Relaxed structures: Zr3RhCo2Ga3

Films of Zr3RhCo2Ga3 with (10-10) faces were cut to different thicknesses. Each has the bulk's composition, and bare surfaces. Indices refer to the conventional cell of the ordered crystal (P-62m). The in-plane lattice was held at the bulk's, and all atoms relaxed.

Zr3RhCo2Ga3 (P-62m), relaxed in PBEsol:
{"group": "P-62m", "cell": {"a": 6.927, "c": 3.372}, "sites": [["Co", "2d", "1/3", "2/3", 0.5], ["Ga", "3g", 0, 0.2723, 0.5], ["Rh", "1a", 0, 0, 0], ["Zr", "3f", 0, 0.5932, 0]]}

The (10-10) surface of Zr3RhCo2Ga3 (P-62m), 6.0 Å film, relaxed in r2SCAN:
9
Lattice="7.0324 0 0 0 3.3316 0 0 0 17.8807" pbc="T T F"
Zr 1.957 0 6.669
Co 0.066 1.666 7.05
Ga 4.58 1.666 7.144
Rh 3.467 0 8.94
Zr 6.346 0 8.94
Ga 1.594 1.666 8.94
Ga 4.58 1.666 10.736
Co 0.066 1.666 10.831
Zr 1.957 0 11.211

The (10-10) surface of Zr3RhCo2Ga3 (P-62m), 6.0 Å film, relaxed in PBEsol:
9
Lattice="6.9276 0 0 0 3.3717 0 0 0 17.8807" pbc="T T F"
Zr 1.91 0 6.688
Co 0.06 1.686 7.079
Ga 4.494 1.686 7.171
Rh 3.439 0 8.94
Zr 6.277 0 8.94
Ga 1.602 1.686 8.94
Ga 4.494 1.686 10.71
Co 0.06 1.686 10.801
Zr 1.91 0 11.193

The (10-10) surface of Zr3RhCo2Ga3 (P-62m), 12.0 Å film, relaxed in r2SCAN:
18
Lattice="7.0324 0 0 0 3.3316 0 0 0 23.8804" pbc="T T F"
Zr 1.952 0 6.683
Co 0.061 1.666 7.026
Ga 4.623 1.666 6.978
Rh 3.512 0 8.829
Zr 6.354 0 8.911
Ga 1.601 1.666 9.009
Ga 4.439 1.666 10.536
Co 7.023 1.666 10.936
Zr 2.081 0 11.401
Zr 5.597 0 12.48
Co 3.506 1.666 12.944
Ga 0.922 1.666 13.345
Ga 5.118 1.666 14.871
Zr 2.838 0 14.969
Rh 7.028 0 15.051
Ga 1.107 1.666 16.902
Co 3.577 1.666 16.854
Zr 5.468 0 17.198

The (10-10) surface of Zr3RhCo2Ga3 (P-62m), 12.0 Å film, relaxed in PBEsol:
18
Lattice="6.9276 0 0 0 3.3717 0 0 0 23.8804" pbc="T T F"
Zr 1.905 0 6.743
Co 0.062 1.686 7.096
Ga 4.535 1.686 7.065
Rh 3.466 0 8.874
Zr 6.282 0 8.957
Ga 1.599 1.686 9.051
Ga 4.37 1.686 10.547
Co 6.912 1.686 10.949
Zr 2.043 0 11.417
Zr 5.507 0 12.463
Co 3.448 1.686 12.931
Ga 0.906 1.686 13.333
Ga 5.063 1.686 14.829
Zr 2.819 0 14.924
Rh 0.002 0 15.006
Ga 1.072 1.686 16.815
Co 3.526 1.686 16.784
Zr 5.369 0 17.138

The (10-10) surface of Zr3RhCo2Ga3 (P-62m), 18.0 Å film, relaxed in r2SCAN:
27
Lattice="7.0324 0 0 0 3.3316 0 0 0 29.8801" pbc="T T F"
Zr 1.944 0 6.635
Ga 4.636 1.666 6.948
Co 0.067 1.666 6.982
Rh 3.515 0 8.78
Zr 6.363 0 8.877
Ga 1.606 1.666 8.964
Ga 4.459 1.666 10.494
Co 7.025 1.666 10.891
Zr 2.104 0 11.344
Zr 5.587 0 12.472
Co 3.511 1.666 12.906
Ga 0.939 1.666 13.273
Zr 2.83 0 14.94
Rh 7.018 0 14.94
Ga 5.095 1.666 14.94
Ga 0.939 1.666 16.607
Co 3.511 1.666 16.974
Zr 5.587 0 17.408
Zr 2.104 0 18.536
Co 7.025 1.666 18.989
Ga 4.459 1.666 19.386
Ga 1.606 1.666 20.916
Zr 6.363 0 21.003
Rh 3.515 0 21.1
Co 0.067 1.666 22.898
Ga 4.636 1.666 22.932
Zr 1.944 0 23.245

The (10-10) surface of Zr3RhCo2Ga3 (P-62m), 18.0 Å film, relaxed in PBEsol:
27
Lattice="6.9276 0 0 0 3.3717 0 0 0 29.8801" pbc="T T F"
Zr 1.893 0 6.745
Co 0.065 1.686 7.102
Ga 4.546 1.686 7.081
Rh 3.469 0 8.87
Zr 6.29 0 8.971
Ga 1.603 1.686 9.056
Ga 4.385 1.686 10.552
Co 6.915 1.686 10.952
Zr 2.061 0 11.415
Zr 5.499 0 12.499
Co 3.456 1.686 12.942
Ga 0.924 1.686 13.311
Zr 2.816 0 14.94
Rh 6.92 0 14.94
Ga 5.039 1.686 14.94
Ga 0.924 1.686 16.569
Co 3.456 1.686 16.938
Zr 5.499 0 17.382
Zr 2.061 0 18.465
Co 6.915 1.686 18.928
Ga 4.385 1.686 19.328
Ga 1.603 1.686 20.824
Zr 6.29 0 20.909
Rh 3.469 0 21.01
Co 0.065 1.686 22.778
Ga 4.546 1.686 22.8
Zr 1.893 0 23.135
